Orthorhombic ZrNbTi2Ge4 from first principles

ZrNbTi2Ge4 was derived from ZrTiGe2 (Pmm2; itself made from TiSi by substitution) by making a 1 + 1 superlattice of Zr and Nb (100) planes (on the ordered crystal's own axes).

Quantum ESPRESSO relaxed the cell in PBEsol, with PseudoDojo 0.4.1 norm-conserving PBEsol pseudopotentials, cutoffs of 80 Ry for the orbitals and 320 Ry for the density, and Gaussian smearing of 0.1 eV. That geometry also served for rSCAN (GPAW).

Computing times, on virtual CPUs of a shared server
Method | k-points | One run
PBEsol (Quantum ESPRESSO) | 9×8×5 | 5.7 min on 8 CPUs
rSCAN (GPAW) | 9×8×5 | not given
One run is the wall time to compute the 8-atom cell from scratch, at fixed geometry with those k-points, plus any analysis of its bands, orbitals and charges, which differs between methods.

The density of states is a broadened average over interpolated bands, and can be 20% or more from the value at the Fermi level itself.

data_ZrNbTi2Ge4
_symmetry_space_group_name_H-M 'Pmmm'
_symmetry_Int_Tables_number 47
_cell_length_a 3.725
_cell_length_b 4.709
_cell_length_c 7.562
_cell_angle_alpha 90
_cell_angle_beta 90
_cell_angle_gamma 90
loop_
_atom_site_label
_atom_site_fract_x
_atom_site_fract_y
_atom_site_fract_z
Ti1 0 0.5 0.5
Ti2 0 0.5 0
Ge1 0 0 0.2554
Ge2 0.5 0.5 0.2541
Nb1 0.5 0 0.5
Zr1 0.5 0 0

Property | PBEsol | rSCAN
Formation energy (eV/atom) | −0.508 | n/a
Volume per atom (Å³) | 16.58 | n/a
Density of states within 0.4 eV of E_F (states/eV per atom) | 0.56 | 0.49

It has no band gap in PBEsol. The machine-learned potential SevenNet-0 has no result, as it relaxes the crystal to another structure.